Relaxed structures: SnSi7

Biaxial strain was applied to SnSi7 in the (100) plane. Positive strain is tensile. Indices refer to the conventional cell of the ordered crystal (Pm). On the hexagonal axes of the simpler crystal in which Si and Sn aren't told apart, (100) is of the type {0001}. The atoms and the rest of the lattice relaxed, so that the only stress is the imposed one.

SnSi7 (Pm), -0.75% biaxial strain in the (100) plane, relaxed in PBE:
{"group": "Pm", "cell": {"a": 6.547, "b": 3.918, "c": 6.802, "beta": 90.01}, "sites": [["Si", "1a", 0.4626, 0, 0.165], ["Si", "1a", 0.5621, 0, 0.8272], ["Si", "1a", 0.9278, 0, 0.8137], ["Si", "1b", 0.062, 0.5, 0.6683], ["Si", "1b", 0.4301, 0.5, 0.667], ["Si", "1b", 0.564, 0.5, 0.3388], ["Si", "1b", 0.9242, 0.5, 0.3548], ["Sn", "1a", 0.0671, 0, 0.1652]]}

SnSi7 (Pm), +0.75% biaxial strain in the (100) plane, relaxed in PBE:
{"group": "Pm", "cell": {"a": 6.515, "b": 3.977, "c": 6.905, "beta": 90.02}, "sites": [["Si", "1a", 0.4633, 0, 0.1651], ["Si", "1a", 0.5611, 0, 0.8275], ["Si", "1a", 0.9292, 0, 0.8139], ["Si", "1b", 0.0609, 0.5, 0.6681], ["Si", "1b", 0.4314, 0.5, 0.6669], ["Si", "1b", 0.5632, 0.5, 0.3384], ["Si", "1b", 0.9261, 0.5, 0.3547], ["Sn", "1a", 0.0648, 0, 0.1654]]}

SnSi7 (Pm), +1.5% biaxial strain in the (100) plane, relaxed in PBE:
{"group": "Pm", "cell": {"a": 6.501, "b": 4.007, "c": 6.956, "beta": 90.02}, "sites": [["Si", "1a", 0.4636, 0, 0.1651], ["Si", "1a", 0.5606, 0, 0.8277], ["Si", "1a", 0.9299, 0, 0.814], ["Si", "1b", 0.0603, 0.5, 0.668], ["Si", "1b", 0.432, 0.5, 0.6668], ["Si", "1b", 0.5629, 0.5, 0.3382], ["Si", "1b", 0.927, 0.5, 0.3547], ["Sn", "1a", 0.0637, 0, 0.1656]]}

SnSi7 (Pm), +1.5% biaxial strain in the (100) plane, other dimensions held, relaxed in PBE:
{"group": "Pm", "cell": {"a": 6.531, "b": 4.007, "c": 6.956, "beta": 90.01}, "sites": [["Si", "1a", 0.4633, 0, 0.1652], ["Si", "1a", 0.5609, 0, 0.8277], ["Si", "1a", 0.9296, 0, 0.814], ["Si", "1b", 0.0604, 0.5, 0.6678], ["Si", "1b", 0.4317, 0.5, 0.6668], ["Si", "1b", 0.5632, 0.5, 0.3382], ["Si", "1b", 0.9266, 0.5, 0.3546], ["Sn", "1a", 0.0641, 0, 0.1656]]}
